Monoclinic Zr4Nb2N3 from first principles

This crystal was built from Ta4Nb2N3 (C2/m; itself made from Ta2N by substitution) by replacing Ta by Zr.

Method
Structure relaxed by PBE in the program VASP. Relaxed separately: the machine-learned potential MACE-MPA-0.

Computing times, on virtual CPUs of a shared server
Method | k-points | One run
PBE (VASP) | 8×8×7 | 3.5 min on 4 CPUs
MACE-MPA-0 | n/a | under 1 s on 1 CPU
One run is the wall time to compute the 9-atom cell from scratch, at fixed geometry with those k-points, plus any analysis of its bands, orbitals and charges, which differs between methods.

The density of states is a broadened average over interpolated bands, and can be 20% or more from the value at the Fermi level itself.

Structure
The crystal is monoclinic (C2/m). Its primitive cell in fractional coordinates:
a, b, c = 5.543, 5.543, 5.12 Å; α, β, γ = 90.86°, 90.86°, 120.02°
N 0.6613 0.3387 0.5
N 0.3387 0.6613 0.5
N 0 0 0
Nb 0.6619 0.6619 0.7497
Nb 0.3381 0.3381 0.2503
Zr 0.0029 0.3321 0.746
Zr 0.3321 0.0029 0.746
Zr 0.9971 0.6679 0.254
Zr 0.6679 0.9971 0.254

Properties
Formation energy (eV/atom): PBE gives −1.127, MACE-MPA-0 gives −1.138
Volume per atom (Å³): PBE gives 15.13, MACE-MPA-0 gives 15.19
Bulk modulus (GPa): MACE-MPA-0 gives 202
Density of states at E_F (states/eV per atom): PBE gives 0.69

It has no band gap in PBE, and the states at the Fermi level are mainly Zr d and Nb d.

Stability
At 0 K, MACE-MPA-0 finds no imaginary vibration in a supercell of 72 atoms.